Relaxed structures: Pb2ZrSnO6

Hydrostatic pressure was applied to Pb2ZrSnO6. The atoms and the lattice relaxed at each pressure.

Pb2ZrSnO6 (Amm2), at 3 GPa, relaxed in r2SCAN (VASP):
{"group": "Amm2", "cell": {"a": 8.158, "b": 5.825, "c": 5.883}, "sites": [["O", "4c", 0.2537, 0, 0.4471], ["O", "4d", 0, 0.2332, 0.2052], ["O", "4e", 0.5, 0.2327, 0.2033], ["Pb", "4c", 0.2534, 0, 0.0358], ["Sn", "2b", 0.5, 0, 0.4816], ["Zr", "2a", 0, 0, 0.4887]]}

Pb2ZrSnO6 (Amm2), at 3 GPa, relaxed in PBEsol (GPAW):
{"group": "Amm2", "cell": {"a": 8.107, "b": 5.797, "c": 5.856}, "sites": [["O", "4c", 0.2528, 0, 0.4382], ["O", "4d", 0, 0.2325, 0.1961], ["O", "4e", 0.5, 0.2308, 0.1931], ["Pb", "4c", 0.2526, 0, 0.0275], ["Sn", "2b", 0.5, 0, 0.4734], ["Zr", "2a", 0, 0, 0.4811]]}

Pb2ZrSnO6 (Amm2), at 6 GPa, relaxed in r2SCAN (VASP):
{"group": "Amm2", "cell": {"a": 8.114, "b": 5.795, "c": 5.836}, "sites": [["O", "4c", 0.2536, 0, 0.4392], ["O", "4d", 0, 0.2323, 0.1968], ["O", "4e", 0.5, 0.2331, 0.1958], ["Pb", "4c", 0.2532, 0, 0.0235], ["Sn", "2b", 0.5, 0, 0.473], ["Zr", "2a", 0, 0, 0.4803]]}

Pb2ZrSnO6 (Amm2), at 6 GPa, relaxed in PBEsol (GPAW):
{"group": "Amm2", "cell": {"a": 8.062, "b": 5.768, "c": 5.806}, "sites": [["O", "4c", 0.2527, 0, 0.4392], ["O", "4d", 0, 0.2315, 0.1966], ["O", "4e", 0.5, 0.2312, 0.1946], ["Pb", "4c", 0.2524, 0, 0.0239], ["Sn", "2b", 0.5, 0, 0.4738], ["Zr", "2a", 0, 0, 0.4818]]}

Pb2ZrSnO6 (Amm2), at 9 GPa, relaxed in r2SCAN (VASP):
{"group": "Amm2", "cell": {"a": 8.073, "b": 5.768, "c": 5.793}, "sites": [["O", "4c", 0.2535, 0, 0.4491], ["O", "4d", 0, 0.2314, 0.2061], ["O", "4e", 0.5, 0.2335, 0.2061], ["Pb", "4c", 0.2531, 0, 0.0293], ["Sn", "2b", 0.5, 0, 0.4823], ["Zr", "2a", 0, 0, 0.4898]]}

Pb2ZrSnO6 (Amm2), at 9 GPa, relaxed in PBEsol (GPAW):
{"group": "Amm2", "cell": {"a": 8.02, "b": 5.741, "c": 5.761}, "sites": [["O", "4c", 0.2527, 0, 0.449], ["O", "4d", 0, 0.2305, 0.2058], ["O", "4e", 0.5, 0.2316, 0.2048], ["Pb", "4c", 0.2523, 0, 0.0296], ["Sn", "2b", 0.5, 0, 0.4832], ["Zr", "2a", 0, 0, 0.4915]]}
